Relaxed structures: NaLaTiO4

Films of NaLaTiO4 with (100) faces were cut to different thicknesses. Each has the bulk's composition, and bare surfaces. The in-plane lattice was held at the bulk's, and all atoms relaxed.

NaLaTiO4 (P4/nmm), relaxed in HSE06:
{"group": "P4/nmm", "origin": 2, "cell": {"a": 3.749, "c": 13.104}, "sites": [["La", "2c", 0.25, 0.25, 0.6099], ["Na", "2c", 0.25, 0.25, 0.9176], ["O", "2c", 0.25, 0.25, 0.0925], ["O", "2c", 0.25, 0.25, 0.4292], ["O", "4f", 0.25, 0.75, 0.2603], ["Ti", "2c", 0.25, 0.25, 0.2244]]}

NaLaTiO4 (P4/nmm), relaxed in PBEsol:
{"group": "P4/nmm", "origin": 2, "cell": {"a": 3.743, "c": 13.042}, "sites": [["La", "2c", 0.25, 0.25, 0.6094], ["Na", "2c", 0.25, 0.25, 0.9165], ["O", "2c", 0.25, 0.25, 0.092], ["O", "2c", 0.25, 0.25, 0.4292], ["O", "4f", 0.25, 0.75, 0.2617], ["Ti", "2c", 0.25, 0.25, 0.2256]]}

NaLaTiO4 (P4/nmm), relaxed in r2SCAN+D3(BJ):
{"group": "P4/nmm", "origin": 2, "cell": {"a": 3.743, "c": 13.058}, "sites": [["La", "2c", 0.25, 0.25, 0.6104], ["Na", "2c", 0.25, 0.25, 0.9164], ["O", "2c", 0.25, 0.25, 0.0894], ["O", "2c", 0.25, 0.25, 0.4288], ["O", "4f", 0.25, 0.75, 0.2587], ["Ti", "2c", 0.25, 0.25, 0.2223]]}

The (100) surface of NaLaTiO4 (P4/nmm), 3.7 Å film, relaxed in HSE06:
14
Lattice="3.7491 0 0 0 13.1015 0 0 0 14.8715" pbc="T T F"
O 0 10.23 5.236
Ti 1.875 10.635 5.731
O 1.875 6.694 6.35
O 1.875 12.22 6.379
La 0 7.943 6.803
Na 1.875 1.23 7.1
O 1.875 9.614 7.187
O 0 3.487 7.685
Na 0 11.871 7.772
La 1.875 5.158 8.068
O 0 0.882 8.493
O 0 6.407 8.522
Ti 0 2.466 9.141
O 1.875 2.872 9.636

The (100) surface of NaLaTiO4 (P4/nmm), 3.7 Å film, relaxed in PBEsol:
14
Lattice="3.7431 0 0 0 13.0421 0 0 0 14.8715" pbc="T T F"
O 0 10.152 5.272
Ti 1.872 10.572 5.751
O 1.872 6.691 6.363
O 1.872 12.175 6.379
La 0 7.927 6.836
Na 1.872 1.248 7.096
O 1.872 9.578 7.24
O 0 3.464 7.632
Na 0 11.794 7.776
La 1.872 5.115 8.036
O 0 0.867 8.492
O 0 6.351 8.509
Ti 0 2.47 9.12
O 1.872 2.89 9.6

The (100) surface of NaLaTiO4 (P4/nmm), 3.7 Å film, relaxed in r2SCAN:
14
Lattice="3.7558 0 0 0 13.1252 0 0 0 14.8715" pbc="T T F"
O 0 10.248 5.258
Ti 1.878 10.663 5.744
O 1.878 6.734 6.35
O 1.878 12.262 6.383
La 0 7.98 6.833
Na 1.878 1.249 7.099
O 1.878 9.66 7.229
O 0 3.465 7.643
Na 0 11.877 7.773
La 1.878 5.145 8.039
O 0 0.863 8.489
O 0 6.391 8.522
Ti 0 2.462 9.128
O 1.878 2.877 9.614

The (100) surface of NaLaTiO4 (P4/nmm), 3.7 Å film, relaxed in r2SCAN+D3(BJ):
14
Lattice="3.743 0 0 0 13.0578 0 0 0 14.8715" pbc="T T F"
O 0 10.196 5.247
Ti 1.872 10.623 5.732
O 1.872 6.703 6.348
O 1.872 12.224 6.357
La 0 7.95 6.839
Na 1.872 1.261 7.101
O 1.872 9.638 7.233
O 0 3.42 7.639
Na 0 11.797 7.771
La 1.872 5.108 8.033
O 0 0.834 8.514
O 0 6.354 8.523
Ti 0 2.435 9.14
O 1.872 2.861 9.624

The (100) surface of NaLaTiO4 (P4/nmm), 5.6 Å film, relaxed in HSE06:
21
Lattice="3.7491 0 0 0 13.1015 0 0 0 16.743" pbc="T T F"
O 0 9.827 6.255
O 0 3.526 6.453
La 1.875 5.044 6.593
Ti 1.875 10.244 6.58
O 1.875 11.934 6.718
Na 1.875 1.125 6.8
O 1.875 7.203 6.865
O 0 1.281 8.372
Ti 0 3.056 8.372
O 1.875 3.37 8.372
O 0 5.394 8.372
La 0 7.817 8.372
O 1.875 9.744 8.372
Na 0 12.076 8.372
Na 1.875 1.125 9.943
O 1.875 7.203 9.878
O 1.875 11.934 10.025
La 1.875 5.044 10.15
Ti 1.875 10.244 10.163
O 0 3.526 10.29
O 0 9.827 10.488

The (100) surface of NaLaTiO4 (P4/nmm), 5.6 Å film, relaxed in PBEsol:
21
Lattice="3.7431 0 0 0 13.0421 0 0 0 16.743" pbc="T T F"
O 0 9.738 6.253
O 0 3.538 6.458
La 1.872 5.049 6.606
Ti 1.872 10.156 6.57
O 1.872 11.863 6.71
Na 1.872 1.107 6.804
O 1.872 7.209 6.871
O 0 1.263 8.372
Ti 0 3.051 8.372
O 1.872 3.381 8.372
O 0 5.407 8.372
La 0 7.813 8.372
O 1.872 9.696 8.372
Na 0 11.975 8.372
Na 1.872 1.107 9.939
O 1.872 7.209 9.872
O 1.872 11.863 10.033
La 1.872 5.049 10.137
Ti 1.872 10.156 10.173
O 0 3.538 10.285
O 0 9.738 10.49

The (100) surface of NaLaTiO4 (P4/nmm), 5.6 Å film, relaxed in r2SCAN:
21
Lattice="3.7558 0 0 0 13.1252 0 0 0 16.743" pbc="T T F"
O 0 9.842 6.251
O 0 3.521 6.447
La 1.878 5.056 6.585
Ti 1.878 10.264 6.575
O 1.878 11.965 6.734
Na 1.878 1.134 6.807
O 1.878 7.225 6.859
O 0 1.264 8.372
Ti 0 3.049 8.372
O 1.878 3.367 8.372
O 0 5.41 8.372
La 0 7.844 8.372
O 1.878 9.759 8.372
Na 0 12.087 8.372
Na 1.878 1.134 9.936
O 1.878 7.225 9.884
O 1.878 11.965 10.009
La 1.878 5.056 10.158
Ti 1.878 10.264 10.168
O 0 3.521 10.296
O 0 9.842 10.492

The (100) surface of NaLaTiO4 (P4/nmm), 5.6 Å film, relaxed in r2SCAN+D3(BJ):
21
Lattice="3.743 0 0 0 13.0578 0 0 0 16.743" pbc="T T F"
O 0 9.782 6.245
O 0 3.494 6.444
La 1.872 5.032 6.582
Ti 1.872 10.207 6.57
O 1.872 11.908 6.725
Na 1.872 1.133 6.801
O 1.872 7.201 6.855
O 0 1.247 8.372
Ti 0 3.028 8.372
O 1.872 3.351 8.372
O 0 5.384 8.372
La 0 7.814 8.372
O 1.872 9.718 8.372
Na 0 12.019 8.372
Na 1.872 1.133 9.942
O 1.872 7.201 9.888
O 1.872 11.908 10.018
La 1.872 5.032 10.161
Ti 1.872 10.207 10.173
O 0 3.494 10.3
O 0 9.782 10.498

The (100) surface of NaLaTiO4 (P4/nmm), 7.5 Å film, relaxed in HSE06:
28
Lattice="3.7491 0 0 0 13.1015 0 0 0 18.6145" pbc="T T F"
O 0 9.843 6.145
Ti 1.875 10.311 6.488
O 0 3.448 6.572
O 1.875 11.999 6.668
Na 1.875 1.122 6.832
La 1.875 5.016 6.794
O 1.875 7.232 6.847
La 0 7.945 8.117
O 1.875 9.757 8.216
Na 0 12.026 8.34
O 0 1.224 8.377
Ti 0 2.963 8.408
O 0 5.506 8.4
O 1.875 3.366 8.541
O 0 9.735 10.073
O 1.875 7.595 10.215
Ti 1.875 10.138 10.206
O 1.875 11.877 10.237
Na 1.875 1.075 10.274
O 0 3.344 10.398
La 1.875 5.156 10.497
O 0 5.87 11.767
La 0 8.086 11.821
Na 0 11.979 11.782
O 0 1.102 11.946
O 1.875 9.653 12.043
Ti 0 2.791 12.126
O 1.875 3.259 12.469

The (100) surface of NaLaTiO4 (P4/nmm), 7.5 Å film, relaxed in PBEsol:
28
Lattice="3.7431 0 0 0 13.0421 0 0 0 18.6145" pbc="T T F"
O 0 9.733 6.186
O 0 3.467 6.537
Ti 1.872 10.205 6.512
O 1.872 11.911 6.664
Na 1.872 1.09 6.818
La 1.872 5.02 6.784
O 1.872 7.231 6.875
La 0 7.918 8.157
O 0 1.202 8.336
O 1.872 9.71 8.262
Na 0 11.934 8.336
Ti 0 2.955 8.367
O 0 5.494 8.388
O 1.872 3.363 8.512
O 0 9.679 10.103
O 1.872 7.548 10.227
Ti 1.872 10.087 10.247
Na 1.872 1.108 10.278
O 1.872 11.84 10.278
O 0 3.332 10.353
La 1.872 5.125 10.457
O 0 5.811 11.739
La 0 8.022 11.83
Na 0 11.952 11.796
O 0 1.131 11.951
Ti 0 2.837 12.102
O 1.872 9.575 12.078
O 1.872 3.31 12.428

The (100) surface of NaLaTiO4 (P4/nmm), 7.5 Å film, relaxed in r2SCAN:
28
Lattice="3.7558 0 0 0 13.1252 0 0 0 18.6145" pbc="T T F"
O 0 9.865 6.14
Ti 1.878 10.336 6.486
O 0 3.436 6.562
O 1.878 12.034 6.694
Na 1.878 1.132 6.849
La 1.878 5.019 6.781
O 1.878 7.241 6.839
La 0 7.962 8.12
O 1.878 9.769 8.217
O 0 1.208 8.391
Ti 0 2.958 8.409
O 0 5.512 8.4
Na 0 12.039 8.35
O 1.878 3.36 8.54
O 0 9.765 10.074
O 1.878 7.613 10.214
Ti 1.878 10.167 10.206
O 1.878 11.917 10.223
Na 1.878 1.086 10.264
O 0 3.356 10.398
La 1.878 5.163 10.494
O 0 5.884 11.775
La 0 8.106 11.834
Na 0 11.993 11.766
O 0 1.091 11.921
Ti 0 2.789 12.129
O 1.878 9.69 12.053
O 1.878 3.26 12.474

The (100) surface of NaLaTiO4 (P4/nmm), 7.5 Å film, relaxed in r2SCAN+D3(BJ):
28
Lattice="3.743 0 0 0 13.0578 0 0 0 18.6145" pbc="T T F"
O 0 9.807 6.133
Ti 1.872 10.283 6.478
O 0 3.401 6.562
O 1.872 11.98 6.683
Na 1.872 1.135 6.85
La 1.872 4.987 6.775
O 1.872 7.205 6.836
La 0 7.923 8.125
O 1.872 9.725 8.214
O 0 1.19 8.404
Ti 0 2.937 8.415
O 0 5.478 8.403
Na 0 11.971 8.353
O 1.872 3.34 8.544
O 0 9.718 10.071
O 1.872 7.58 10.212
Ti 1.872 10.121 10.199
O 1.872 11.868 10.21
Na 1.872 1.087 10.261
O 0 3.333 10.401
La 1.872 5.135 10.489
O 0 5.853 11.778
La 0 8.07 11.839
Na 0 11.923 11.765
O 0 1.078 11.931
Ti 0 2.775 12.136
O 1.872 9.656 12.053
O 1.872 3.251 12.482

The (100) surface of NaLaTiO4 (P4/nmm), 9.4 Å film, relaxed in HSE06:
35
Lattice="3.7491 0 0 0 13.1015 0 0 0 20.486" pbc="T T F"
O 0 9.759 6.24
O 0 3.623 6.45
Ti 1.875 10.213 6.558
La 1.875 5.078 6.671
O 1.875 11.907 6.658
Na 1.875 1.031 6.763
O 1.875 7.268 6.956
O 0 1.238 8.184
Ti 0 2.981 8.303
La 0 7.931 8.317
O 1.875 9.77 8.333
Na 0 12.034 8.346
O 1.875 3.377 8.355
O 0 5.488 8.479
Na 1.875 1.198 10.243
O 0 3.243 10.243
La 1.875 5.104 10.243
O 1.875 7.467 10.243
O 0 9.731 10.243
Ti 1.875 10.194 10.243
O 1.875 11.922 10.243
O 0 5.488 12.007
O 1.875 3.377 12.131
Na 0 12.034 12.14
Ti 0 2.981 12.183
La 0 7.931 12.169
O 1.875 9.77 12.153
O 0 1.238 12.302
O 1.875 7.268 13.53
Na 1.875 1.031 13.723
La 1.875 5.078 13.815
O 1.875 11.907 13.828
Ti 1.875 10.213 13.928
O 0 3.623 14.036
O 0 9.759 14.246

The (100) surface of NaLaTiO4 (P4/nmm), 9.4 Å film, relaxed in PBEsol:
35
Lattice="3.7431 0 0 0 13.0421 0 0 0 20.486" pbc="T T F"
O 0 9.671 6.245
O 0 3.621 6.455
Ti 1.872 10.128 6.553
O 1.872 11.837 6.647
La 1.872 5.073 6.687
Na 1.872 1.023 6.769
O 1.872 7.259 6.969
O 0 1.221 8.191
Ti 0 2.978 8.303
La 0 7.907 8.331
O 1.872 9.721 8.34
Na 0 11.951 8.338
O 1.872 3.382 8.365
O 0 5.483 8.476
Na 1.872 1.2 10.243
O 0 3.255 10.243
La 1.872 5.09 10.243
O 1.872 7.442 10.243
O 0 9.678 10.243
Ti 1.872 10.143 10.243
O 1.872 11.883 10.243
O 0 5.483 12.01
O 1.872 3.382 12.121
O 1.872 9.721 12.146
Na 0 11.951 12.148
Ti 0 2.978 12.183
La 0 7.907 12.155
O 0 1.221 12.295
O 1.872 7.259 13.517
Na 1.872 1.023 13.717
La 1.872 5.073 13.799
O 1.872 11.837 13.839
Ti 1.872 10.128 13.933
O 0 3.621 14.031
O 0 9.671 14.241

The (100) surface of NaLaTiO4 (P4/nmm), 9.4 Å film, relaxed in r2SCAN:
35
Lattice="3.7558 0 0 0 13.1252 0 0 0 20.486" pbc="T T F"
O 0 9.787 6.231
O 0 3.603 6.439
Ti 1.878 10.246 6.553
La 1.878 5.08 6.656
O 1.878 11.95 6.684
Na 1.878 1.051 6.78
O 1.878 7.28 6.94
O 0 1.219 8.208
Ti 0 2.974 8.302
La 0 7.948 8.309
O 1.878 9.785 8.33
O 1.878 3.372 8.352
Na 0 12.048 8.36
O 0 5.5 8.464
Na 1.878 1.202 10.243
O 0 3.261 10.243
La 1.878 5.113 10.243
O 1.878 7.482 10.243
O 0 9.756 10.243
Ti 1.878 10.217 10.243
O 1.878 11.957 10.243
O 0 5.5 12.022
O 1.878 3.372 12.134
Na 0 12.048 12.126
Ti 0 2.974 12.184
La 0 7.948 12.177
O 1.878 9.785 12.156
O 0 1.219 12.278
O 1.878 7.28 13.546
Na 1.878 1.051 13.706
La 1.878 5.08 13.83
O 1.878 11.95 13.802
Ti 1.878 10.246 13.933
O 0 3.603 14.047
O 0 9.787 14.255

The (100) surface of NaLaTiO4 (P4/nmm), 9.4 Å film, relaxed in r2SCAN+D3(BJ):
35
Lattice="3.743 0 0 0 13.0578 0 0 0 20.486" pbc="T T F"
O 0 9.731 6.228
O 0 3.568 6.44
Ti 1.872 10.194 6.551
La 1.872 5.052 6.655
O 1.872 11.897 6.679
Na 1.872 1.054 6.786
O 1.872 7.249 6.939
O 0 1.2 8.224
Ti 0 2.952 8.309
La 0 7.913 8.312
O 1.872 9.745 8.332
O 1.872 3.352 8.357
Na 0 11.98 8.374
O 0 5.47 8.463
Na 1.872 1.191 10.243
O 0 3.243 10.243
La 1.872 5.087 10.243
O 1.872 7.453 10.243
O 0 9.71 10.243
Ti 1.872 10.17 10.243
O 1.872 11.908 10.243
O 0 5.47 12.023
O 1.872 3.352 12.129
Na 0 11.98 12.112
Ti 0 2.952 12.177
La 0 7.913 12.174
O 1.872 9.745 12.154
O 0 1.2 12.262
O 1.872 7.249 13.547
Na 1.872 1.054 13.7
La 1.872 5.052 13.831
O 1.872 11.897 13.807
Ti 1.872 10.194 13.935
O 0 3.568 14.046
O 0 9.731 14.258
